Relaxed structures: LiCu2SbSe4

In LiCu2SbSe4, one Sb atom in 4 was replaced by Mg, Sn or Pb. All runs used one cell of 32 atoms, in which the atoms and the lattice relaxed.

LiCu2SbSe4 (I-42m), relaxed in PBEsol:
{"group": "I-42m", "cell": {"a": 5.742, "c": 11.157}, "sites": [["Cu", "4d", 0, 0.5, 0.25], ["Li", "2a", 0, 0, 0], ["Sb", "2b", 0, 0, 0.5], ["Se", "8i", 0.248, 0.248, 0.8609]]}

LiCu2SbSe4 (I-42m), relaxed in HSE06:
{"group": "I-42m", "cell": {"a": 5.836, "c": 11.175}, "sites": [["Cu", "4d", 0, 0.5, 0.25], ["Li", "2a", 0, 0, 0], ["Sb", "2b", 0, 0, 0.5], ["Se", "8i", 0.2458, 0.2458, 0.3657]]}

Mg substituting for Sb in LiCu2SbSe4 (I-42m), 1 in 4, relaxed in r2SCAN:
{"group": "I-4m2", "cell": {"a": 8.044, "c": 22.931}, "sites": [["Cu", "16j", 0.2429, 0.2567, 0.3759], ["Li", "4e", 0, 0, 0.2576], ["Li", "4f", 0, 0.5, 0.0033], ["Mg", "2b", 0, 0, 0.5], ["Sb", "2a", 0, 0, 0], ["Sb", "2c", 0, 0.5, 0.25], ["Sb", "2d", 0, 0.5, 0.75], ["Se", "8i", 0, 0.2406, 0.1856], ["Se", "8i", 0, 0.2506, 0.9314], ["Se", "8i", 0, 0.2511, 0.4323], ["Se", "8i", 0, 0.2538, 0.6775]]}

Mg substituting for Sb in LiCu2SbSe4 (I-42m), 1 in 4, relaxed in PBEsol:
{"group": "I-4m2", "cell": {"a": 7.968, "c": 22.837}, "sites": [["Cu", "16j", 0.2421, 0.2557, 0.1244], ["Li", "4e", 0, 0, 0.2584], ["Li", "4f", 0, 0.5, 0.0027], ["Mg", "2b", 0, 0, 0.5], ["Sb", "2a", 0, 0, 0], ["Sb", "2c", 0, 0.5, 0.25], ["Sb", "2d", 0, 0.5, 0.75], ["Se", "8i", 0, 0.2365, 0.185], ["Se", "8i", 0, 0.2522, 0.6762], ["Se", "8i", 0, 0.2528, 0.4316], ["Se", "8i", 0, 0.2534, 0.9304]]}

Mg substituting for Sb in LiCu2SbSe4 (I-42m), 1 in 4, relaxed in HSE06:
{"group": "I-4m2", "cell": {"a": 8.103, "c": 22.837}, "sites": [["Cu", "16j", 0.2423, 0.2564, 0.1247], ["Li", "4e", 0, 0, 0.2584], ["Li", "4f", 0, 0.5, 0.0039], ["Mg", "2b", 0, 0, 0.5], ["Sb", "2a", 0, 0, 0], ["Sb", "2c", 0, 0.5, 0.25], ["Sb", "2d", 0, 0.5, 0.75], ["Se", "8i", 0, 0.2428, 0.1874], ["Se", "8i", 0, 0.2479, 0.933], ["Se", "8i", 0, 0.2484, 0.4311], ["Se", "8i", 0, 0.2571, 0.6793]]}

Sn substituting for Sb in LiCu2SbSe4 (I-42m), 1 in 4, relaxed in r2SCAN:
{"group": "I-4m2", "cell": {"a": 8.128, "c": 22.654}, "sites": [["Cu", "16j", 0.2478, 0.2513, 0.3754], ["Li", "4e", 0, 0, 0.2523], ["Li", "4f", 0, 0.5, 0.0001], ["Sb", "2a", 0, 0, 0], ["Sb", "2c", 0, 0.5, 0.25], ["Sb", "2d", 0, 0.5, 0.75], ["Se", "8i", 0, 0.2473, 0.1829], ["Se", "8i", 0, 0.2496, 0.931], ["Se", "8i", 0, 0.2508, 0.6801], ["Se", "8i", 0, 0.253, 0.4328], ["Sn", "2b", 0, 0, 0.5]]}

Sn substituting for Sb in LiCu2SbSe4 (I-42m), 1 in 4, relaxed in PBEsol:
{"group": "I-4m2", "cell": {"a": 8.056, "c": 22.55}, "sites": [["Cu", "16j", 0.248, 0.2518, 0.3753], ["Li", "4e", 0, 0, 0.2524], ["Li", "4f", 0, 0.5, 0.5003], ["Sb", "2a", 0, 0, 0], ["Sb", "2c", 0, 0.5, 0.25], ["Sb", "2d", 0, 0.5, 0.75], ["Se", "8i", 0, 0.2443, 0.182], ["Se", "8i", 0, 0.2483, 0.6791], ["Se", "8i", 0, 0.2522, 0.93], ["Se", "8i", 0, 0.2553, 0.432], ["Sn", "2b", 0, 0, 0.5]]}

Sn substituting for Sb in LiCu2SbSe4 (I-42m), 1 in 4, relaxed in HSE06:
{"group": "I-4m2", "cell": {"a": 8.203, "c": 22.489}, "sites": [["Cu", "16j", 0.2474, 0.2524, 0.3754], ["Li", "4e", 0, 0, 0.2531], ["Li", "4f", 0, 0.5, 0.001], ["Sb", "2a", 0, 0, 0], ["Sb", "2c", 0, 0.5, 0.25], ["Sb", "2d", 0, 0.5, 0.75], ["Se", "8i", 0, 0.2461, 0.9326], ["Se", "8i", 0, 0.2501, 0.1846], ["Se", "8i", 0, 0.2503, 0.4333], ["Se", "8i", 0, 0.2552, 0.6814], ["Sn", "2b", 0, 0, 0.5]]}

Pb substituting for Sb in LiCu2SbSe4 (I-42m), 1 in 4, relaxed in r2SCAN:
{"group": "I-4m2", "cell": {"a": 8.133, "c": 22.795}, "sites": [["Cu", "16j", 0.246, 0.2517, 0.1255], ["Li", "4e", 0, 0, 0.255], ["Li", "4f", 0, 0.5, 0.5], ["Pb", "2b", 0, 0, 0.5], ["Sb", "2a", 0, 0, 0], ["Sb", "2c", 0, 0.5, 0.25], ["Sb", "2d", 0, 0.5, 0.75], ["Se", "8i", 0, 0.2443, 0.1846], ["Se", "8i", 0, 0.2487, 0.931], ["Se", "8i", 0, 0.253, 0.6795], ["Se", "8i", 0, 0.2621, 0.4293]]}

Pb substituting for Sb in LiCu2SbSe4 (I-42m), 1 in 4, relaxed in PBEsol:
{"group": "I-4m2", "cell": {"a": 8.053, "c": 22.719}, "sites": [["Cu", "16j", 0.2456, 0.2513, 0.1256], ["Li", "4e", 0, 0, 0.2552], ["Li", "4f", 0, 0.5, 0.5006], ["Pb", "2b", 0, 0, 0.5], ["Sb", "2a", 0, 0, 0], ["Sb", "2c", 0, 0.5, 0.25], ["Sb", "2d", 0, 0.5, 0.75], ["Se", "8i", 0, 0.2409, 0.1838], ["Se", "8i", 0, 0.2504, 0.6784], ["Se", "8i", 0, 0.2515, 0.93], ["Se", "8i", 0, 0.2645, 0.4287]]}

Pb substituting for Sb in LiCu2SbSe4 (I-42m), 1 in 4, relaxed in HSE06:
{"group": "I-4m2", "cell": {"a": 8.205, "c": 22.624}, "sites": [["Cu", "16j", 0.2457, 0.2518, 0.1254], ["Li", "4e", 0, 0, 0.255], ["Li", "4f", 0, 0.5, 0.0008], ["Pb", "2b", 0, 0, 0.5], ["Sb", "2a", 0, 0, 0], ["Sb", "2c", 0, 0.5, 0.25], ["Sb", "2d", 0, 0.5, 0.75], ["Se", "8i", 0, 0.2457, 0.9325], ["Se", "8i", 0, 0.2481, 0.1859], ["Se", "8i", 0, 0.2566, 0.6811], ["Se", "8i", 0, 0.258, 0.4305]]}
